NbRu5Ge4 (P4/mmm)

This crystal was modelled from NbRu5Si4 (P4/mmm) by replacing Si by Ge.

How was it computed?
r2SCAN: meta-GGA DFT (our DFT code), gave the structure
HSE06: hybrid DFT (our DFT code), relaxed for itself
PBEsol: plane-wave DFT (our DFT code), relaxed for itself
PET-OMat-S: machine-learned potential, relaxed for itself

Computing times, on virtual CPUs of a shared AMD EPYC server
Method | k-points | One run
r2SCAN (our DFT code) | 10×10×2 | 48 s on 1 CPU
r2SCAN (VASP) | 10×10×2 | not given
PBEsol (our DFT code) | 10×10×2 | 31 s on 1 CPU
r2SCAN+SOC (our DFT code) | 10×10×2 | 51 s on 2 CPUs
v2-sregTM (VASP) | 10×10×2 | not given
HSE06 (our DFT code) | 10×10×2 | 38 s on 6 CPUs
PET-OMat-S | n/a | under 1 s on 1 CPU
One run is the wall time to compute the 10-atom cell from scratch, at fixed geometry with those k-points, plus any analysis of its bands, orbitals and charges, which differs between methods.

HSE06 tends to make a metal's bands too wide and its moments too large, so a GGA is often nearer to measurement. The density of states is a broadened average over interpolated bands, and can be 20% or more from the value at the Fermi level itself.

Where are the atoms?
The crystal is tetragonal (P4/mmm). Its primitive cell in extended XYZ format, in Å:
10
Lattice="3.0041 0 0 0 3.0041 0 0 0 15.5202" pbc="T T T"
Ge 0 0 3.214
Ge 0 0 12.307
Ge 0 0 6.253
Ge 0 0 9.267
Nb 0 0 0
Ru 1.502 1.502 7.76
Ru 1.502 1.502 1.796
Ru 1.502 1.502 13.725
Ru 1.502 1.502 4.766
Ru 1.502 1.502 10.754

What does the calculation predict?
Formation energy (eV/atom): r2SCAN gives −0.240, HSE06 gives −0.409, PBEsol gives −0.293, PET-OMat-S gives −0.226
Volume per atom (Å³): r2SCAN gives 14.01, HSE06 gives 13.80, PBEsol gives 13.84, PET-OMat-S gives 14.38
Bulk modulus (GPa): PBEsol gives 246, PET-OMat-S gives 209
Density of states at E_F (states/eV per atom): r2SCAN gives 0.41, HSE06 gives 0.33, PBEsol gives 0.43
Highest phonon at Γ (cm⁻¹): PBEsol gives 274, PET-OMat-S gives 273

It has no band gap in r2SCAN, and the states at the Fermi level are mainly Ru d and Nb d. It has none in HSE06 either.

What is known of its stability?
At 0 K, PBEsol finds no imaginary vibration at the zone centre.